Crystal record: ZrSnS4 (I-4)

The starting structure is that of SnS2 (I-42d), with 1/2 of the Sn replaced by Zr in one ordered arrangement.

PBEsol: plane-wave DFT (GPAW), gave the structure
PBE0@PBE: hybrid DFT (GPAW), at the PBEsol geometry
MACE-MPA-0: machine-learned potential, relaxed for itself
r2SCAN+rVV10: meta-GGA DFT (VASP), at the PBEsol geometry

Computing times, on virtual CPUs of a shared server
Method | k-points | One run
PBEsol (GPAW) | 7×7×7 | 2.6 min on 2 CPUs
r2SCAN+rVV10 (VASP) | 7×7×7 | not given
PBE0@PBE (GPAW) | 4×4×4 | 2.2 min on 4 CPUs
MACE-MPA-0 | n/a | under 1 s on 1 CPU
One run is the wall time to compute the 6-atom cell from scratch, at fixed geometry with those k-points, plus any analysis of its bands, orbitals and charges, which differs between methods.

The formation energy's elemental references include the S8 molecule.

data_ZrSnS4
_symmetry_space_group_name_H-M 'I-4'
_symmetry_Int_Tables_number 82
_cell_length_a 5.609
_cell_length_b 5.609
_cell_length_c 10.525
_cell_angle_alpha 90
_cell_angle_beta 90
_cell_angle_gamma 90
loop_
_atom_site_label
_atom_site_fract_x
_atom_site_fract_y
_atom_site_fract_z
S1 0.2584 0.2449 0.1278
Zr1 0 0.5 0.25
Sn1 0 0 0

Zr has 4 S at 2.41 Å; Sn has 4 S at 2.41 Å.

Property | Method and value
Band gap (eV) | PBEsol gives 1.34, PBE0@PBE gives 3.16, r2SCAN+rVV10 gives 1.75
Formation energy (eV/atom) | PBEsol gives −0.745, MACE-MPA-0 gives −0.751
Volume per atom (Å³) | PBEsol gives 27.59, MACE-MPA-0 gives 35.22
Bulk modulus (GPa) | MACE-MPA-0 gives 5
Harmonic-mean electron mass (m_e) | PBEsol gives 0.668, r2SCAN+rVV10 gives 0.647

In PBEsol the gap is indirect; the valence edge is mainly S p; the conduction edge is mainly Zr d, Sn s and S p.

At 0 K, MACE-MPA-0 finds no imaginary vibration in a supercell of 48 atoms.